Crystal record: Sr2InAl7 (C222)

The starting structure is that of SrAl4 (I4/mmm), with 1/8 of the Al replaced by In in one ordered arrangement.

The geometry is from r2SCAN (VASP, 520 eV cutoff) under symmetry constraints. Values from PBEsol (VASP) and the machine-learned potential PET-OMat-S follow a separate relaxation.

Computing times, on virtual CPUs of a shared Intel Xeon server
Method | k-points | One run
r2SCAN (VASP) | 5×5×4 | 4.2 min on 1 CPU
PBEsol (VASP) | 5×5×4 | 2.1 min on 1 CPU
PET-OMat-S | n/a | under 1 s on 1 CPU
One run is the wall time to compute the 10-atom cell from scratch, at fixed geometry with those k-points, plus any analysis of its bands, orbitals and charges, which differs between methods.

The crystal is orthorhombic (C222). Its primitive cell in POSCAR format:
Sr2InAl7
1.0
3.1785 -5.6205 0
3.1785 5.6205 0
0 0 6.4414
Al Sr In
7 2 1
Direct
0 0 0.5
0.5 0.5 0.5
0.378 0.1089 0.7427
0.622 0.8911 0.7427
0 0 0
0.8911 0.622 0.2573
0.1089 0.378 0.2573
0 0.5 0.7512
0.5 0 0.2488
0.5 0.5 0

At 0 K, PBEsol finds no imaginary vibration at the zone centre.

Property | Method and value
Formation energy (eV/atom) | r2SCAN gives −0.272, PBEsol gives −0.221, PET-OMat-S gives −0.228
Bulk modulus (GPa) | PBEsol gives 55, PET-OMat-S gives 51
Shear modulus (GPa) | PBEsol gives 28, PET-OMat-S gives 22